Crystal record: Pt6Pd2Cu (P-6m2)

The starting structure is a calculated one from the Alexandria database (agm003481007).

We optimised the atoms and lattice with plane-wave r2SCAN in our DFT code, keeping the symmetry. For comparison we relaxed it with PBEsol (our DFT code), the machine-learned potential SevenNet-0 and the hybrid HSE06 (our DFT code).

Computing times, on virtual CPUs of a shared AMD EPYC server
Method | k-points | One run
r2SCAN (our DFT code) | 13×13×2 | 77 s on 2 CPUs
r2SCAN (VASP) | 13×13×2 | not given
PBEsol (our DFT code) | 13×13×2 | 66 s on 1 CPU
r2SCAN+SOC (our DFT code) | 13×13×2 | 81 s on 4 CPUs
MS-B86bl (VASP) | 13×13×2 | not given
HSE06 (our DFT code) | 12×12×2 | 78 s on 8 CPUs
SevenNet-0 | n/a | under 1 s on 1 CPU
One run is the wall time to compute the 9-atom cell from scratch, at fixed geometry with those k-points, plus any analysis of its bands, orbitals and charges, which differs between methods.

HSE06 tends to make a metal's bands too wide and its moments too large, so a GGA is often nearer to measurement. The density of states is a broadened average over interpolated bands, and can be 20% or more from the value at the Fermi level itself.

Method | Formation energy (eV/atom) | Bulk modulus (GPa) | Density of states within 0.4 eV of E_F (states/eV per atom)
r2SCAN | −0.018 | n/a | 1.21
PBEsol | 0.006 | 250 | 1.31
SevenNet-0 | −0.025 | n/a | n/a
HSE06 | −0.046 | n/a | 0.78

At 0 K, PBEsol finds no imaginary vibration at the zone centre, though HSE06 finds a vibration that is very soft or unstable.

The crystal is hexagonal (P-6m2). Its primitive cell in JSON:
{"lattice_angstrom": [[2.7182, 0.0, 0.0], [-1.3591, 2.354, 0.0], [0.0, 0.0, 21.1332]], "species": ["Cu", "Pd", "Pd", "Pt", "Pt", "Pt", "Pt", "Pt", "Pt"], "fractional": [[0.3333, 0.6667, 0.0], [0.0, 0.0, 0.3271], [0.0, 0.0, 0.6729], [0.0, 0.0, 0.1006], [0.0, 0.0, 0.8994], [0.3333, 0.6667, 0.2154], [0.3333, 0.6667, 0.7846], [0.3333, 0.6667, 0.438], [0.3333, 0.6667, 0.562]]}